Computed properties of CrMnO3 (R3)

CrMnO3 was modelled from CrVO3 (R32; itself made from Cr2O3 by substitution) by replacing V by Mn.

PBE: plane-wave DFT (VASP), gave the structure
MACE-MPA-0: machine-learned potential, relaxed for itself

Computing times, on virtual CPUs of a shared server
Method | k-points | One run
PBE (VASP) | 8×8×8 | 3.1 min on 8 CPUs
MACE-MPA-0 | n/a | under 1 s on 1 CPU
One run is the wall time to compute the 10-atom cell from scratch, at fixed geometry with those k-points, plus any analysis of its bands, orbitals and charges, which differs between methods.

The formation energy's elemental references include antiferromagnetic fcc Mn. Bulk CrMnO3 was computed with one antiparallel order, which can lower its symmetry. At its relaxed geometry under PBE, the parallel order ends about 155 meV per magnetic atom higher, and no other order was tried.

The crystal is trigonal, R3 (No. 146, hexagonal axes), with a = 4.971 Å, c = 13.800 Å. Its sites are O 9b (0.2936, 0.3191, 0.0012), 9b (0.0178, 0.3582, 0.1629); Mn 3a (0, 0, 0.6060), 3a (0, 0, 0.4057); Cr 3a (0, 0, 0.9005), 3a (0, 0, 0.0954).

At 0 K, MACE-MPA-0 finds it unstable, with imaginary vibration at the zone centre (down to 51i cm⁻¹).

Band gap (eV): PBE gives 0.09
Formation energy (eV/atom): PBE gives −1.812
Spin moment per atom (μB): PBE gives 0.20
Volume per atom (Å³): PBE gives 9.85, MACE-MPA-0 gives 10.56

The PBE gap is so narrow that the bands may be crossed or inverted.